Relaxed structures: MnAl6

In MnAl6, one Mn atom in 4 was replaced by Li, As or W. All runs used one cell of 28 atoms, in which the atoms and the lattice relaxed.

MnAl6 (Cmcm), relaxed in optPBE-vdW (VASP):
{"group": "Cmcm", "cell": {"a": 7.545, "b": 6.484, "c": 8.853}, "sites": [["Al", "8e", 0.1736, 0, 0], ["Al", "8f", 0, 0.3613, 0.1009], ["Al", "8g", 0.1825, 0.2839, 0.75], ["Mn", "4c", 0, 0.0449, 0.25]]}

Li substituting for Mn in MnAl6 (Cmcm), 1 in 4, relaxed in r2SCAN (our DFT code):
{"group": "Imm2", "cell": {"a": 7.482, "b": 17.448, "c": 6.513}, "sites": [["Al", "4c", 0.178, 0, 0.7159], ["Al", "4c", 0.1906, 0.5, 0.692], ["Al", "4d", 0, 0.0745, 0.3599], ["Al", "4d", 0, 0.1828, 0.6387], ["Al", "4d", 0, 0.335, 0.6623], ["Al", "4d", 0, 0.4222, 0.3522], ["Al", "8e", 0.173, 0.1255, 0.9943], ["Al", "8e", 0.1817, 0.2494, 0.2909], ["Al", "8e", 0.1826, 0.3723, 0.0092], ["Li", "2b", 0, 0.5, 0.0192], ["Mn", "2a", 0, 0, 0.0381], ["Mn", "4d", 0, 0.2506, 0.9616]]}

Li substituting for Mn in MnAl6 (Cmcm), 1 in 4, relaxed in PBEsol (our DFT code):
{"group": "Imm2", "cell": {"a": 7.49, "b": 17.47, "c": 6.534}, "sites": [["Al", "4c", 0.1776, 0, 0.7171], ["Al", "4c", 0.1904, 0.5, 0.6937], ["Al", "4d", 0, 0.0744, 0.3605], ["Al", "4d", 0, 0.1827, 0.6382], ["Al", "4d", 0, 0.3348, 0.6616], ["Al", "4d", 0, 0.4223, 0.352], ["Al", "8e", 0.173, 0.1256, 0.9947], ["Al", "8e", 0.1814, 0.2494, 0.2898], ["Al", "8e", 0.1824, 0.3723, 0.0089], ["Li", "2b", 0, 0.5, 0.0195], ["Mn", "2a", 0, 0, 0.0395], ["Mn", "4d", 0, 0.2507, 0.9606]]}

Li substituting for Mn in MnAl6 (Cmcm), 1 in 4, relaxed in optPBE-vdW (VASP):
{"group": "Imm2", "cell": {"a": 7.553, "b": 17.67, "c": 6.615}, "sites": [["Al", "4c", 0.1777, 0, 0.72], ["Al", "4c", 0.191, 0.5, 0.6955], ["Al", "4d", 0, 0.0738, 0.3649], ["Al", "4d", 0, 0.1856, 0.6318], ["Al", "4d", 0, 0.3375, 0.6643], ["Al", "4d", 0, 0.423, 0.3529], ["Al", "8e", 0.173, 0.1258, 0.9931], ["Al", "8e", 0.1816, 0.2487, 0.2863], ["Al", "8e", 0.1833, 0.3725, 0.012], ["Li", "2b", 0, 0.5, 0.0189], ["Mn", "2a", 0, 0, 0.0418], ["Mn", "4d", 0, 0.2508, 0.9576]]}

Li substituting for Mn in MnAl6 (Cmcm), 1 in 4, relaxed in r2SCAN+rVV10 (our DFT code):
{"group": "Imm2", "cell": {"a": 7.474, "b": 17.421, "c": 6.504}, "sites": [["Al", "4c", 0.178, 0, 0.7155], ["Al", "4c", 0.1905, 0.5, 0.6922], ["Al", "4d", 0, 0.0745, 0.3596], ["Al", "4d", 0, 0.1825, 0.6392], ["Al", "4d", 0, 0.3347, 0.6619], ["Al", "4d", 0, 0.4222, 0.352], ["Al", "8e", 0.1731, 0.1255, 0.9946], ["Al", "8e", 0.1817, 0.2495, 0.2913], ["Al", "8e", 0.1826, 0.3723, 0.0088], ["Li", "2b", 0, 0.5, 0.0193], ["Mn", "2a", 0, 0, 0.0378], ["Mn", "4d", 0, 0.2506, 0.9619]]}

Li substituting for Mn in MnAl6 (Cmcm), 1 in 4, relaxed in HSE06 (our DFT code):
{"group": "Imm2", "cell": {"a": 7.502, "b": 17.408, "c": 6.547}, "sites": [["Al", "4c", 0.1769, 0, 0.7212], ["Al", "4c", 0.193, 0.5, 0.6947], ["Al", "4d", 0, 0.0742, 0.3622], ["Al", "4d", 0, 0.1845, 0.6363], ["Al", "4d", 0, 0.3366, 0.665], ["Al", "4d", 0, 0.4223, 0.3531], ["Al", "8e", 0.1721, 0.1257, 0.9934], ["Al", "8e", 0.182, 0.2489, 0.2865], ["Al", "8e", 0.1824, 0.3723, 0.0107], ["Li", "2b", 0, 0.5, 0.018], ["Mn", "2a", 0, 0, 0.0408], ["Mn", "4d", 0, 0.2505, 0.9569]]}

As substituting for Mn in MnAl6 (Cmcm), 1 in 4, relaxed in r2SCAN (our DFT code):
{"group": "Imm2", "cell": {"a": 7.566, "b": 17.396, "c": 6.609}, "sites": [["Al", "4c", 0.1765, 0, 0.7331], ["Al", "4c", 0.1958, 0.5, 0.6512], ["Al", "4d", 0, 0.0752, 0.3684], ["Al", "4d", 0, 0.1867, 0.6411], ["Al", "4d", 0, 0.3378, 0.666], ["Al", "4d", 0, 0.4221, 0.3494], ["Al", "8e", 0.1715, 0.1283, 0.9975], ["Al", "8e", 0.1808, 0.2479, 0.2948], ["Al", "8e", 0.1861, 0.3711, 0.0219], ["As", "2b", 0, 0.5, 0.9458], ["Mn", "2a", 0, 0, 0.0495], ["Mn", "4d", 0, 0.2531, 0.9648]]}

As substituting for Mn in MnAl6 (Cmcm), 1 in 4, relaxed in PBEsol (our DFT code):
{"group": "Imm2", "cell": {"a": 7.575, "b": 17.413, "c": 6.622}, "sites": [["Al", "4c", 0.1759, 0, 0.7309], ["Al", "4c", 0.1974, 0.5, 0.6549], ["Al", "4d", 0, 0.0752, 0.3676], ["Al", "4d", 0, 0.1873, 0.6399], ["Al", "4d", 0, 0.3389, 0.668], ["Al", "4d", 0, 0.4224, 0.3501], ["Al", "8e", 0.1714, 0.1284, 0.9963], ["Al", "8e", 0.1806, 0.2474, 0.2935], ["Al", "8e", 0.1865, 0.371, 0.0231], ["As", "2b", 0, 0.5, 0.9489], ["Mn", "2a", 0, 0, 0.0484], ["Mn", "4d", 0, 0.2533, 0.9642]]}

As substituting for Mn in MnAl6 (Cmcm), 1 in 4, relaxed in optPBE-vdW (VASP):
{"group": "Imm2", "cell": {"a": 7.65, "b": 17.661, "c": 6.702}, "sites": [["Al", "4c", 0.1756, 0, 0.2692], ["Al", "4c", 0.2003, 0.5, 0.3495], ["Al", "4d", 0, 0.0744, 0.6275], ["Al", "4d", 0, 0.1903, 0.3659], ["Al", "4d", 0, 0.3408, 0.3285], ["Al", "4d", 0, 0.4229, 0.6473], ["Al", "8e", 0.1716, 0.1289, 0.0054], ["Al", "8e", 0.1812, 0.246, 0.7088], ["Al", "8e", 0.1871, 0.3707, 0.9696], ["As", "2b", 0, 0.5, 0.0625], ["Mn", "2a", 0, 0, 0.9514], ["Mn", "4d", 0, 0.2534, 0.0375]]}

As substituting for Mn in MnAl6 (Cmcm), 1 in 4, relaxed in r2SCAN+rVV10 (our DFT code):
{"group": "Imm2", "cell": {"a": 7.558, "b": 17.363, "c": 6.599}, "sites": [["Al", "4c", 0.1765, 0, 0.7328], ["Al", "4c", 0.1956, 0.5, 0.6515], ["Al", "4d", 0, 0.0753, 0.368], ["Al", "4d", 0, 0.1865, 0.6415], ["Al", "4d", 0, 0.3378, 0.6659], ["Al", "4d", 0, 0.422, 0.349], ["Al", "8e", 0.1715, 0.1283, 0.9976], ["Al", "8e", 0.1807, 0.248, 0.2951], ["Al", "8e", 0.1862, 0.3711, 0.0214], ["As", "2b", 0, 0.5, 0.9467], ["Mn", "2a", 0, 0, 0.0493], ["Mn", "4d", 0, 0.2531, 0.9651]]}

As substituting for Mn in MnAl6 (Cmcm), 1 in 4, relaxed in HSE06 (our DFT code):
{"group": "Imm2", "cell": {"a": 7.595, "b": 17.392, "c": 6.619}, "sites": [["Al", "4c", 0.175, 0, 0.2673], ["Al", "4c", 0.2018, 0.5, 0.3453], ["Al", "4d", 0, 0.0749, 0.6294], ["Al", "4d", 0, 0.1883, 0.3613], ["Al", "4d", 0, 0.3388, 0.331], ["Al", "4d", 0, 0.4224, 0.6477], ["Al", "8e", 0.1705, 0.1288, 0.0038], ["Al", "8e", 0.1809, 0.247, 0.7079], ["Al", "8e", 0.1852, 0.3706, 0.9755], ["As", "2b", 0, 0.5, 0.0589], ["Mn", "2a", 0, 0, 0.9507], ["Mn", "4d", 0, 0.253, 0.0387]]}

W substituting for Mn in MnAl6 (Cmcm), 1 in 4, relaxed in r2SCAN (our DFT code):
{"group": "Imm2", "cell": {"a": 7.534, "b": 17.666, "c": 6.474}, "sites": [["Al", "4c", 0.1786, 0, 0.2829], ["Al", "4c", 0.1886, 0.5, 0.2988], ["Al", "4d", 0, 0.0744, 0.6394], ["Al", "4d", 0, 0.1746, 0.3604], ["Al", "4d", 0, 0.3229, 0.3583], ["Al", "4d", 0, 0.4238, 0.6307], ["Al", "8e", 0.172, 0.126, 0.9972], ["Al", "8e", 0.1744, 0.3716, 0.0015], ["Al", "8e", 0.1825, 0.2496, 0.7142], ["Mn", "2a", 0, 0, 0.9562], ["Mn", "4d", 0, 0.2483, 0.0443], ["W", "2b", 0, 0.5, 0.9627]]}

W substituting for Mn in MnAl6 (Cmcm), 1 in 4, relaxed in PBEsol (our DFT code):
{"group": "Imm2", "cell": {"a": 7.537, "b": 17.679, "c": 6.486}, "sites": [["Al", "4c", 0.1783, 0, 0.7178], ["Al", "4c", 0.1878, 0.5, 0.7022], ["Al", "4d", 0, 0.0745, 0.3606], ["Al", "4d", 0, 0.1744, 0.6396], ["Al", "4d", 0, 0.3229, 0.6415], ["Al", "4d", 0, 0.4237, 0.3698], ["Al", "8e", 0.1719, 0.1259, 0.0028], ["Al", "8e", 0.1742, 0.3716, 0.9983], ["Al", "8e", 0.1819, 0.2497, 0.2849], ["Mn", "2a", 0, 0, 0.045], ["Mn", "4d", 0, 0.2483, 0.9544], ["W", "2b", 0, 0.5, 0.0387]]}

W substituting for Mn in MnAl6 (Cmcm), 1 in 4, relaxed in optPBE-vdW (VASP):
{"group": "Imm2", "cell": {"a": 7.601, "b": 17.896, "c": 6.554}, "sites": [["Al", "4c", 0.1782, 0, 0.7205], ["Al", "4c", 0.1875, 0.5, 0.7056], ["Al", "4d", 0, 0.0739, 0.3637], ["Al", "4d", 0, 0.174, 0.6373], ["Al", "4d", 0, 0.3212, 0.6363], ["Al", "4d", 0, 0.4245, 0.3747], ["Al", "8e", 0.1723, 0.1259, 0.0042], ["Al", "8e", 0.1741, 0.3715, 0.9965], ["Al", "8e", 0.1818, 0.2499, 0.2818], ["Mn", "2a", 0, 0, 0.0475], ["Mn", "4d", 0, 0.2481, 0.9518], ["W", "2b", 0, 0.5, 0.0423]]}

W substituting for Mn in MnAl6 (Cmcm), 1 in 4, relaxed in r2SCAN+rVV10 (our DFT code):
{"group": "Imm2", "cell": {"a": 7.526, "b": 17.635, "c": 6.466}, "sites": [["Al", "4c", 0.1785, 0, 0.7167], ["Al", "4c", 0.1885, 0.5, 0.7007], ["Al", "4d", 0, 0.0745, 0.3603], ["Al", "4d", 0, 0.1746, 0.6398], ["Al", "4d", 0, 0.3231, 0.6422], ["Al", "4d", 0, 0.4237, 0.3689], ["Al", "8e", 0.172, 0.126, 0.0026], ["Al", "8e", 0.1745, 0.3716, 0.9987], ["Al", "8e", 0.1824, 0.2496, 0.2863], ["Mn", "2a", 0, 0, 0.0435], ["Mn", "4d", 0, 0.2483, 0.956], ["W", "2b", 0, 0.5, 0.0368]]}

W substituting for Mn in MnAl6 (Cmcm), 1 in 4, relaxed in HSE06 (our DFT code):
{"group": "Imm2", "cell": {"a": 7.544, "b": 17.655, "c": 6.484}, "sites": [["Al", "4c", 0.1783, 0, 0.7199], ["Al", "4c", 0.1886, 0.5, 0.7046], ["Al", "4d", 0, 0.0743, 0.3622], ["Al", "4d", 0, 0.1749, 0.6374], ["Al", "4d", 0, 0.3227, 0.6407], ["Al", "4d", 0, 0.4241, 0.372], ["Al", "8e", 0.1711, 0.126, 0.0025], ["Al", "8e", 0.1733, 0.3713, 0.9984], ["Al", "8e", 0.1825, 0.2495, 0.2825], ["Mn", "2a", 0, 0, 0.0463], ["Mn", "4d", 0, 0.248, 0.9529], ["W", "2b", 0, 0.5, 0.0403]]}
